Relaxed structures: Ti2PtPdSi4

Hydrostatic pressure was applied to Ti2PtPdSi4. The atoms and the lattice relaxed at each pressure.

Ti2PtPdSi4 (Pm), at 2.5 GPa, relaxed in r2SCAN (VASP):
{"group": "Pm", "cell": {"a": 4.705, "b": 3.752, "c": 6.568, "beta": 90.61}, "sites": [["Pd", "1a", 0.8749, 0, 0.8235], ["Pt", "1a", 0.6235, 0, 0.3223], ["Si", "1a", 0.141, 0, 0.453], ["Si", "1a", 0.3574, 0, 0.9525], ["Si", "1b", 0.658, 0.5, 0.052], ["Si", "1b", 0.8417, 0.5, 0.5474], ["Ti", "1b", 0.1445, 0.5, 0.175], ["Ti", "1b", 0.359, 0.5, 0.6743]]}

Ti2PtPdSi4 (Pm), at 2.5 GPa, relaxed in PBE (VASP):
{"group": "Pm", "cell": {"a": 4.738, "b": 3.768, "c": 6.586, "beta": 90.58}, "sites": [["Pd", "1a", 0.8708, 0, 0.8232], ["Pt", "1a", 0.6272, 0, 0.322], ["Si", "1a", 0.1448, 0, 0.4528], ["Si", "1a", 0.3533, 0, 0.9519], ["Si", "1b", 0.6584, 0.5, 0.052], ["Si", "1b", 0.8419, 0.5, 0.5482], ["Ti", "1b", 0.1455, 0.5, 0.1755], ["Ti", "1b", 0.3581, 0.5, 0.6744]]}

Ti2PtPdSi4 (Pm), at 5 GPa, relaxed in r2SCAN (VASP):
{"group": "Pm", "cell": {"a": 4.693, "b": 3.737, "c": 6.511, "beta": 90.58}, "sites": [["Pd", "1a", 0.8755, 0, 0.8232], ["Pt", "1a", 0.6229, 0, 0.3222], ["Si", "1a", 0.1409, 0, 0.4534], ["Si", "1a", 0.3573, 0, 0.9529], ["Si", "1b", 0.658, 0.5, 0.0512], ["Si", "1b", 0.8419, 0.5, 0.5474], ["Ti", "1b", 0.1438, 0.5, 0.1753], ["Ti", "1b", 0.3597, 0.5, 0.6744]]}

Ti2PtPdSi4 (Pm), at 5 GPa, relaxed in PBE (VASP):
{"group": "Pm", "cell": {"a": 4.725, "b": 3.751, "c": 6.529, "beta": 90.55}, "sites": [["Pd", "1a", 0.8716, 0, 0.823], ["Pt", "1a", 0.6264, 0, 0.322], ["Si", "1a", 0.1446, 0, 0.4532], ["Si", "1a", 0.3533, 0, 0.9522], ["Si", "1b", 0.6584, 0.5, 0.0512], ["Si", "1b", 0.8422, 0.5, 0.5482], ["Ti", "1b", 0.1447, 0.5, 0.1757], ["Ti", "1b", 0.3588, 0.5, 0.6745]]}

Ti2PtPdSi4 (Pm), at 7.5 GPa, relaxed in r2SCAN (VASP):
{"group": "Pm", "cell": {"a": 4.682, "b": 3.722, "c": 6.461, "beta": 90.56}, "sites": [["Pd", "1a", 0.8759, 0, 0.823], ["Pt", "1a", 0.6225, 0, 0.3222], ["Si", "1a", 0.141, 0, 0.4537], ["Si", "1a", 0.357, 0, 0.9531], ["Si", "1b", 0.6581, 0.5, 0.0506], ["Si", "1b", 0.8421, 0.5, 0.5475], ["Ti", "1b", 0.1432, 0.5, 0.1755], ["Ti", "1b", 0.3602, 0.5, 0.6745]]}

Ti2PtPdSi4 (Pm), at 7.5 GPa, relaxed in PBE (VASP):
{"group": "Pm", "cell": {"a": 4.713, "b": 3.735, "c": 6.476, "beta": 90.53}, "sites": [["Pd", "1a", 0.8722, 0, 0.8229], ["Pt", "1a", 0.6258, 0, 0.322], ["Si", "1a", 0.1445, 0, 0.4535], ["Si", "1a", 0.3532, 0, 0.9524], ["Si", "1b", 0.6583, 0.5, 0.0505], ["Si", "1b", 0.8425, 0.5, 0.5482], ["Ti", "1b", 0.144, 0.5, 0.1759], ["Ti", "1b", 0.3594, 0.5, 0.6745]]}

Ti2PtPdSi4 (Pm), at 10 GPa, relaxed in r2SCAN (VASP):
{"group": "Pm", "cell": {"a": 4.67, "b": 3.707, "c": 6.417, "beta": 90.54}, "sites": [["Pd", "1a", 0.8761, 0, 0.8229], ["Pt", "1a", 0.6224, 0, 0.3223], ["Si", "1a", 0.1411, 0, 0.4539], ["Si", "1a", 0.3567, 0, 0.9532], ["Si", "1b", 0.658, 0.5, 0.05], ["Si", "1b", 0.8424, 0.5, 0.5476], ["Ti", "1b", 0.1427, 0.5, 0.1756], ["Ti", "1b", 0.3606, 0.5, 0.6745]]}

Ti2PtPdSi4 (Pm), at 10 GPa, relaxed in PBE (VASP):
{"group": "Pm", "cell": {"a": 4.701, "b": 3.72, "c": 6.427, "beta": 90.51}, "sites": [["Pd", "1a", 0.8726, 0, 0.823], ["Pt", "1a", 0.6255, 0, 0.3222], ["Si", "1a", 0.1444, 0, 0.4537], ["Si", "1a", 0.3531, 0, 0.9526], ["Si", "1b", 0.6582, 0.5, 0.05], ["Si", "1b", 0.8429, 0.5, 0.5483], ["Ti", "1b", 0.1434, 0.5, 0.1759], ["Ti", "1b", 0.36, 0.5, 0.6745]]}
